Relaxed structures: CdZn6Se7

Biaxial strain was applied to CdZn6Se7 in the (0001) plane. Positive strain is tensile. Indices refer to the conventional cell of the ordered crystal (R3m). On the cubic axes of the simpler crystal in which Zn and Cd aren't told apart, (0001) is of the type {111}. The atoms and the rest of the lattice relaxed, so that the only stress is the imposed one.

CdZn6Se7 (R3m), relaxed in r2SCAN+D3(BJ):
{"group": "R3m", "cell": {"a": 4.022, "c": 69.422}, "sites": [["Cd", "3a", 0, 0, 0.5724], ["Se", "3a", 0, 0, 0.0367], ["Se", "3a", 0, 0, 0.1764], ["Se", "3a", 0, 0, 0.3234], ["Se", "3a", 0, 0, 0.4632], ["Se", "3a", 0, 0, 0.6101], ["Se", "3a", 0, 0, 0.7499], ["Se", "3a", 0, 0, 0.8895], ["Zn", "3a", 0, 0, 0.0015], ["Zn", "3a", 0, 0, 0.1413], ["Zn", "3a", 0, 0, 0.2883], ["Zn", "3a", 0, 0, 0.428], ["Zn", "3a", 0, 0, 0.7148], ["Zn", "3a", 0, 0, 0.8545]]}

CdZn6Se7 (R3m), -0.75% biaxial strain in the (0001) plane, relaxed in HSE06:
{"group": "R3m", "cell": {"a": 4.039, "c": 70.445}, "sites": [["Cd", "3a", 0, 0, 0.4277], ["Se", "3a", 0, 0, 0.1103], ["Se", "3a", 0, 0, 0.2502], ["Se", "3a", 0, 0, 0.3902], ["Se", "3a", 0, 0, 0.5368], ["Se", "3a", 0, 0, 0.6768], ["Se", "3a", 0, 0, 0.8235], ["Se", "3a", 0, 0, 0.9635], ["Zn", "3a", 0, 0, 0.1452], ["Zn", "3a", 0, 0, 0.2852], ["Zn", "3a", 0, 0, 0.5718], ["Zn", "3a", 0, 0, 0.7118], ["Zn", "3a", 0, 0, 0.8585], ["Zn", "3a", 0, 0, 0.9985]]}

CdZn6Se7 (R3m), -0.75% biaxial strain in the (0001) plane, relaxed in PBEsol:
{"group": "R3m", "cell": {"a": 3.991, "c": 69.684}, "sites": [["Cd", "3a", 0, 0, 0.5725], ["Se", "3a", 0, 0, 0.0366], ["Se", "3a", 0, 0, 0.1764], ["Se", "3a", 0, 0, 0.3233], ["Se", "3a", 0, 0, 0.4631], ["Se", "3a", 0, 0, 0.6099], ["Se", "3a", 0, 0, 0.7498], ["Se", "3a", 0, 0, 0.8895], ["Zn", "3a", 0, 0, 0.0016], ["Zn", "3a", 0, 0, 0.1414], ["Zn", "3a", 0, 0, 0.2883], ["Zn", "3a", 0, 0, 0.4281], ["Zn", "3a", 0, 0, 0.7149], ["Zn", "3a", 0, 0, 0.8546]]}

CdZn6Se7 (R3m), -0.75% biaxial strain in the (0001) plane, relaxed in r2SCAN:
{"group": "R3m", "cell": {"a": 4.015, "c": 70.123}, "sites": [["Cd", "3a", 0, 0, 0.5724], ["Se", "3a", 0, 0, 0.0366], ["Se", "3a", 0, 0, 0.1763], ["Se", "3a", 0, 0, 0.3233], ["Se", "3a", 0, 0, 0.4631], ["Se", "3a", 0, 0, 0.61], ["Se", "3a", 0, 0, 0.7498], ["Se", "3a", 0, 0, 0.8894], ["Zn", "3a", 0, 0, 0.0016], ["Zn", "3a", 0, 0, 0.1414], ["Zn", "3a", 0, 0, 0.2884], ["Zn", "3a", 0, 0, 0.4281], ["Zn", "3a", 0, 0, 0.7149], ["Zn", "3a", 0, 0, 0.8546]]}

CdZn6Se7 (R3m), -0.75% biaxial strain in the (0001) plane, relaxed in r2SCAN+D3(BJ):
{"group": "R3m", "cell": {"a": 3.992, "c": 69.774}, "sites": [["Cd", "3a", 0, 0, 0.4275], ["Se", "3a", 0, 0, 0.1107], ["Se", "3a", 0, 0, 0.2502], ["Se", "3a", 0, 0, 0.39], ["Se", "3a", 0, 0, 0.537], ["Se", "3a", 0, 0, 0.6767], ["Se", "3a", 0, 0, 0.8237], ["Se", "3a", 0, 0, 0.9634], ["Zn", "3a", 0, 0, 0.1455], ["Zn", "3a", 0, 0, 0.2851], ["Zn", "3a", 0, 0, 0.5719], ["Zn", "3a", 0, 0, 0.7116], ["Zn", "3a", 0, 0, 0.8586], ["Zn", "3a", 0, 0, 0.9983]]}

CdZn6Se7 (R3m), +0.75% biaxial strain in the (0001) plane, relaxed in HSE06:
{"group": "R3m", "cell": {"a": 4.1, "c": 69.771}, "sites": [["Cd", "3a", 0, 0, 0.572], ["Se", "3a", 0, 0, 0.0367], ["Se", "3a", 0, 0, 0.1767], ["Se", "3a", 0, 0, 0.3233], ["Se", "3a", 0, 0, 0.4634], ["Se", "3a", 0, 0, 0.6099], ["Se", "3a", 0, 0, 0.75], ["Se", "3a", 0, 0, 0.8899], ["Zn", "3a", 0, 0, 0.0013], ["Zn", "3a", 0, 0, 0.1414], ["Zn", "3a", 0, 0, 0.288], ["Zn", "3a", 0, 0, 0.428], ["Zn", "3a", 0, 0, 0.7147], ["Zn", "3a", 0, 0, 0.8546]]}

CdZn6Se7 (R3m), +0.75% biaxial strain in the (0001) plane, relaxed in PBEsol:
{"group": "R3m", "cell": {"a": 4.051, "c": 68.979}, "sites": [["Cd", "3a", 0, 0, 0.4279], ["Se", "3a", 0, 0, 0.1103], ["Se", "3a", 0, 0, 0.25], ["Se", "3a", 0, 0, 0.3899], ["Se", "3a", 0, 0, 0.5367], ["Se", "3a", 0, 0, 0.6766], ["Se", "3a", 0, 0, 0.8233], ["Se", "3a", 0, 0, 0.9633], ["Zn", "3a", 0, 0, 0.1455], ["Zn", "3a", 0, 0, 0.2853], ["Zn", "3a", 0, 0, 0.572], ["Zn", "3a", 0, 0, 0.712], ["Zn", "3a", 0, 0, 0.8587], ["Zn", "3a", 0, 0, 0.9986]]}

CdZn6Se7 (R3m), +0.75% biaxial strain in the (0001) plane, relaxed in r2SCAN:
{"group": "R3m", "cell": {"a": 4.075, "c": 69.444}, "sites": [["Cd", "3a", 0, 0, 0.5721], ["Se", "3a", 0, 0, 0.0368], ["Se", "3a", 0, 0, 0.1766], ["Se", "3a", 0, 0, 0.3235], ["Se", "3a", 0, 0, 0.4633], ["Se", "3a", 0, 0, 0.6102], ["Se", "3a", 0, 0, 0.75], ["Se", "3a", 0, 0, 0.8896], ["Zn", "3a", 0, 0, 0.0014], ["Zn", "3a", 0, 0, 0.1412], ["Zn", "3a", 0, 0, 0.2882], ["Zn", "3a", 0, 0, 0.428], ["Zn", "3a", 0, 0, 0.7147], ["Zn", "3a", 0, 0, 0.8544]]}

CdZn6Se7 (R3m), +0.75% biaxial strain in the (0001) plane, relaxed in r2SCAN+D3(BJ):
{"group": "R3m", "cell": {"a": 4.052, "c": 69.078}, "sites": [["Cd", "3a", 0, 0, 0.5722], ["Se", "3a", 0, 0, 0.0368], ["Se", "3a", 0, 0, 0.1766], ["Se", "3a", 0, 0, 0.3235], ["Se", "3a", 0, 0, 0.4633], ["Se", "3a", 0, 0, 0.6102], ["Se", "3a", 0, 0, 0.75], ["Se", "3a", 0, 0, 0.8896], ["Zn", "3a", 0, 0, 0.0014], ["Zn", "3a", 0, 0, 0.1412], ["Zn", "3a", 0, 0, 0.2882], ["Zn", "3a", 0, 0, 0.4279], ["Zn", "3a", 0, 0, 0.7147], ["Zn", "3a", 0, 0, 0.8544]]}

CdZn6Se7 (R3m), +1.5% biaxial strain in the (0001) plane, relaxed in HSE06:
{"group": "R3m", "cell": {"a": 4.131, "c": 69.443}, "sites": [["Cd", "3a", 0, 0, 0.5718], ["Se", "3a", 0, 0, 0.0368], ["Se", "3a", 0, 0, 0.1769], ["Se", "3a", 0, 0, 0.3234], ["Se", "3a", 0, 0, 0.4635], ["Se", "3a", 0, 0, 0.61], ["Se", "3a", 0, 0, 0.7501], ["Se", "3a", 0, 0, 0.89], ["Zn", "3a", 0, 0, 0.0012], ["Zn", "3a", 0, 0, 0.1413], ["Zn", "3a", 0, 0, 0.2879], ["Zn", "3a", 0, 0, 0.4279], ["Zn", "3a", 0, 0, 0.7146], ["Zn", "3a", 0, 0, 0.8546]]}

CdZn6Se7 (R3m), +1.5% biaxial strain in the (0001) plane, relaxed in PBEsol:
{"group": "R3m", "cell": {"a": 4.082, "c": 68.635}, "sites": [["Cd", "3a", 0, 0, 0.428], ["Se", "3a", 0, 0, 0.1101], ["Se", "3a", 0, 0, 0.2499], ["Se", "3a", 0, 0, 0.3898], ["Se", "3a", 0, 0, 0.5365], ["Se", "3a", 0, 0, 0.6765], ["Se", "3a", 0, 0, 0.8232], ["Se", "3a", 0, 0, 0.9632], ["Zn", "3a", 0, 0, 0.1456], ["Zn", "3a", 0, 0, 0.2854], ["Zn", "3a", 0, 0, 0.5721], ["Zn", "3a", 0, 0, 0.7121], ["Zn", "3a", 0, 0, 0.8588], ["Zn", "3a", 0, 0, 0.9988]]}

CdZn6Se7 (R3m), +1.5% biaxial strain in the (0001) plane, relaxed in r2SCAN:
{"group": "R3m", "cell": {"a": 4.106, "c": 69.113}, "sites": [["Cd", "3a", 0, 0, 0.572], ["Se", "3a", 0, 0, 0.0368], ["Se", "3a", 0, 0, 0.1767], ["Se", "3a", 0, 0, 0.3236], ["Se", "3a", 0, 0, 0.4634], ["Se", "3a", 0, 0, 0.6102], ["Se", "3a", 0, 0, 0.7501], ["Se", "3a", 0, 0, 0.8898], ["Zn", "3a", 0, 0, 0.0013], ["Zn", "3a", 0, 0, 0.1412], ["Zn", "3a", 0, 0, 0.288], ["Zn", "3a", 0, 0, 0.4279], ["Zn", "3a", 0, 0, 0.7146], ["Zn", "3a", 0, 0, 0.8544]]}

CdZn6Se7 (R3m), +1.5% biaxial strain in the (0001) plane, relaxed in r2SCAN+D3(BJ):
{"group": "R3m", "cell": {"a": 4.082, "c": 68.738}, "sites": [["Cd", "3a", 0, 0, 0.428], ["Se", "3a", 0, 0, 0.1103], ["Se", "3a", 0, 0, 0.2499], ["Se", "3a", 0, 0, 0.3897], ["Se", "3a", 0, 0, 0.5366], ["Se", "3a", 0, 0, 0.6764], ["Se", "3a", 0, 0, 0.8233], ["Se", "3a", 0, 0, 0.9631], ["Zn", "3a", 0, 0, 0.1457], ["Zn", "3a", 0, 0, 0.2854], ["Zn", "3a", 0, 0, 0.5721], ["Zn", "3a", 0, 0, 0.712], ["Zn", "3a", 0, 0, 0.8589], ["Zn", "3a", 0, 0, 0.9987]]}

CdZn6Se7 (R3m), +1.5% biaxial strain in the (0001) plane, other dimensions held, relaxed in HSE06:
{"group": "R3m", "cell": {"a": 4.131, "c": 70.104}, "sites": [["Cd", "3a", 0, 0, 0.5719], ["Se", "3a", 0, 0, 0.0367], ["Se", "3a", 0, 0, 0.1768], ["Se", "3a", 0, 0, 0.3233], ["Se", "3a", 0, 0, 0.4634], ["Se", "3a", 0, 0, 0.6099], ["Se", "3a", 0, 0, 0.7501], ["Se", "3a", 0, 0, 0.89], ["Zn", "3a", 0, 0, 0.0013], ["Zn", "3a", 0, 0, 0.1414], ["Zn", "3a", 0, 0, 0.2879], ["Zn", "3a", 0, 0, 0.428], ["Zn", "3a", 0, 0, 0.7147], ["Zn", "3a", 0, 0, 0.8547]]}

CdZn6Se7 (R3m), +1.5% biaxial strain in the (0001) plane, other dimensions held, relaxed in PBEsol:
{"group": "R3m", "cell": {"a": 4.082, "c": 69.328}, "sites": [["Cd", "3a", 0, 0, 0.428], ["Se", "3a", 0, 0, 0.1102], ["Se", "3a", 0, 0, 0.2499], ["Se", "3a", 0, 0, 0.3899], ["Se", "3a", 0, 0, 0.5366], ["Se", "3a", 0, 0, 0.6766], ["Se", "3a", 0, 0, 0.8233], ["Se", "3a", 0, 0, 0.9633], ["Zn", "3a", 0, 0, 0.1455], ["Zn", "3a", 0, 0, 0.2853], ["Zn", "3a", 0, 0, 0.572], ["Zn", "3a", 0, 0, 0.712], ["Zn", "3a", 0, 0, 0.8587], ["Zn", "3a", 0, 0, 0.9987]]}

CdZn6Se7 (R3m), +1.5% biaxial strain in the (0001) plane, other dimensions held, relaxed in r2SCAN:
{"group": "R3m", "cell": {"a": 4.106, "c": 69.78}, "sites": [["Cd", "3a", 0, 0, 0.572], ["Se", "3a", 0, 0, 0.0368], ["Se", "3a", 0, 0, 0.1766], ["Se", "3a", 0, 0, 0.3235], ["Se", "3a", 0, 0, 0.4633], ["Se", "3a", 0, 0, 0.6101], ["Se", "3a", 0, 0, 0.75], ["Se", "3a", 0, 0, 0.8897], ["Zn", "3a", 0, 0, 0.0014], ["Zn", "3a", 0, 0, 0.1413], ["Zn", "3a", 0, 0, 0.2881], ["Zn", "3a", 0, 0, 0.428], ["Zn", "3a", 0, 0, 0.7147], ["Zn", "3a", 0, 0, 0.8545]]}

CdZn6Se7 (R3m), +1.5% biaxial strain in the (0001) plane, other dimensions held, relaxed in r2SCAN+D3(BJ):
{"group": "R3m", "cell": {"a": 4.082, "c": 69.419}, "sites": [["Cd", "3a", 0, 0, 0.4279], ["Se", "3a", 0, 0, 0.1103], ["Se", "3a", 0, 0, 0.25], ["Se", "3a", 0, 0, 0.3898], ["Se", "3a", 0, 0, 0.5367], ["Se", "3a", 0, 0, 0.6765], ["Se", "3a", 0, 0, 0.8234], ["Se", "3a", 0, 0, 0.9632], ["Zn", "3a", 0, 0, 0.1456], ["Zn", "3a", 0, 0, 0.2853], ["Zn", "3a", 0, 0, 0.572], ["Zn", "3a", 0, 0, 0.7119], ["Zn", "3a", 0, 0, 0.8588], ["Zn", "3a", 0, 0, 0.9986]]}
